Monoclinic C3HClO3 from first principles

This crystal was modelled from C3HClS3 (P21/c) by replacing S by O.

Method
The geometry is from r2SCAN+D3(BJ) (our DFT code, 500 eV cutoff) under symmetry constraints. Single-point runs followed with G0W0@HSE06 (VASP). Values from rVV10 (our DFT code) follow a separate relaxation.

Computing times, on virtual CPUs of a shared AMD EPYC server
Method | k-points | One run
r2SCAN+D3(BJ) (our DFT code) | 6×3×2 | 74 s on 1 CPU
r2SCAN+D3(BJ) (VASP) | 6×3×2 | not given
rVV10 (our DFT code) | 6×3×2 | 58 s on 1 CPU
TASK (VASP) | 6×3×2 | not given
HSE06+D3(BJ) (VASP) | 4×1×1 | not given
DD-r2SCANH (VASP) | 4×1×1 | not given
G0W0@HSE06 (VASP) | 4×1×1 | not given
evGW0@r2SCAN (VASP) | 4×1×1 | not given
One run is the wall time to compute the 32-atom cell from scratch, at fixed geometry with those k-points, plus any analysis of its bands, orbitals and charges, which differs between methods. One run of DD-r2SCANH (VASP) leaves out the run for its permittivity.

An atom moved by 1.2 Å as the cell relaxed, so its bonds may not be those that it was built with. The G0W0@HSE06 gap is rough, as its basis and k-mesh aren't fully converged. The formation energy's elemental references include diamond-cubic C.

Structure
Monoclinic, P21/c (No. 14), with a = 3.682 Å, b = 9.384 Å, c = 12.324 Å, β = 99.0°
H 4e (0.665, 0.113, 0.2998)
C 4e (0.431, 0.730, 0.0506), 4e (0.242, 0.397, 0.3540), 4e (0.554, 0.197, 0.3437)
O 4e (0.378, 0.356, 0.4583), 4e (0.351, 0.302, 0.2828), 4e (0.054, 0.500, 0.3289)
Cl 4e (0.767, 0.347, 0.0660)

Stability
At 0 K, rVV10 finds no imaginary vibration at the zone centre.

Properties
Property | r2SCAN+D3(BJ) | G0W0@HSE06 | rVV10
Band gap (eV) | 4.77 | 8.15 | 4.29
Formation energy (eV/atom) | −0.619 | n/a | −0.641
Volume per atom (Å³) | 13.14 | n/a | 12.99
Bulk modulus (GPa) | n/a | n/a | 11

In r2SCAN+D3(BJ) the gap is indirect; the valence edge is mainly C p and O p; the conduction edge is mainly C p. The self-consistent evGW0@r2SCAN in the program VASP gives a band gap of 8.14 eV. The machine-learned potential MACE-MPA-0+D3(BJ) has no result, as it relaxes the crystal to another structure.